Relaxed structures: AgCl

Films of AgCl with (110) faces were cut to different thicknesses. Each has the bulk's composition, and bare surfaces. The in-plane lattice was held at the bulk's, and all atoms relaxed.

The (110) surface of AgCl (P42/mnm), 7.5 Å film, relaxed in PBEsol:
12
Lattice="4.2796 0 0 0 9.9797 0 0 0 17.9899" pbc="T T F"
Cl 0 2.62 6.572
Cl 0 7.36 6.572
Ag 0 4.99 7.099
Ag 2.14 1.97 7.657
Ag 2.14 8.01 7.657
Cl 2.14 4.99 8.807
Cl 2.14 0 9.183
Ag 2.14 3.02 10.333
Ag 2.14 6.96 10.333
Ag 0 0 10.891
Cl 0 2.37 11.418
Cl 0 7.61 11.418

The (110) surface of AgCl (P42/mnm), 12.5 Å film, relaxed in PBEsol:
20
Lattice="4.2796 0 0 0 9.9797 0 0 0 22.9798" pbc="T T F"
Cl 0 2.869 6.491
Cl 0 7.111 6.491
Ag 2.14 2.131 7.36
Ag 2.14 7.849 7.36
Ag 0 4.99 7.847
Cl 2.14 0 8.739
Cl 2.14 4.99 9.328
Ag 0 0 10.074
Cl 0 2.183 11.49
Ag 2.14 3.55 11.49
Ag 2.14 6.43 11.49
Cl 0 7.796 11.49
Ag 0 0 12.906
Cl 2.14 4.99 13.652
Cl 2.14 0 14.241
Ag 0 4.99 15.133
Ag 2.14 2.131 15.62
Ag 2.14 7.849 15.62
Cl 0 2.869 16.489
Cl 0 7.111 16.489

The (110) surface of AgCl (P42/mnm), 17.5 Å film, relaxed in PBEsol:
28
Lattice="4.2796 0 0 0 9.9797 0 0 0 27.9697" pbc="T T F"
Cl 0 2.632 7.059
Cl 0 7.347 7.059
Ag 0 4.99 7.282
Ag 2.14 2.362 8.375
Ag 2.14 7.618 8.375
Cl 2.14 0 9.297
Cl 2.14 4.99 9.279
Ag 0 0 10.67
Ag 2.14 3.297 11.141
Ag 2.14 6.683 11.141
Cl 0 2.207 11.896
Cl 0 7.772 11.896
Cl 2.14 4.99 13.257
Ag 0 0 13.495
Ag 0 4.99 14.475
Cl 2.14 0 14.713
Cl 0 2.783 16.074
Cl 0 7.197 16.074
Ag 2.14 1.693 16.829
Ag 2.14 8.287 16.829
Ag 0 4.99 17.3
Cl 2.14 0 18.691
Cl 2.14 4.99 18.673
Ag 2.14 2.628 19.594
Ag 2.14 7.351 19.594
Ag 0 0 20.688
Cl 0 2.357 20.91
Cl 0 7.622 20.91

The (110) surface of AgCl (P42/mnm), 22.5 Å film, relaxed in PBEsol:
36
Lattice="4.2796 0 0 0 9.9797 0 0 0 32.9596" pbc="T T F"
Cl 0 2.634 7.073
Cl 0 7.346 7.073
Ag 0 4.99 7.266
Ag 2.14 2.405 8.413
Ag 2.14 7.575 8.413
Cl 2.14 0 9.238
Cl 2.14 4.99 9.301
Ag 0 0 10.571
Ag 2.14 3.335 11.205
Ag 2.14 6.645 11.205
Cl 0 2.192 11.882
Cl 0 7.788 11.882
Cl 2.14 4.99 13.315
Ag 0 0 13.401
Ag 0 4.99 14.589
Cl 2.14 0 14.669
Ag 2.14 1.893 16.48
Cl 0 3.17 16.48
Cl 0 6.809 16.48
Ag 2.14 8.086 16.48
Cl 2.14 0 18.29
Ag 0 4.99 18.371
Ag 0 0 19.558
Cl 2.14 4.99 19.644
Cl 0 2.192 21.078
Cl 0 7.788 21.078
Ag 2.14 3.335 21.755
Ag 2.14 6.645 21.755
Ag 0 0 22.389
Cl 2.14 0 23.721
Cl 2.14 4.99 23.659
Ag 2.14 2.405 24.547
Ag 2.14 7.575 24.547
Ag 0 4.99 25.694
Cl 0 2.634 25.887
Cl 0 7.346 25.887
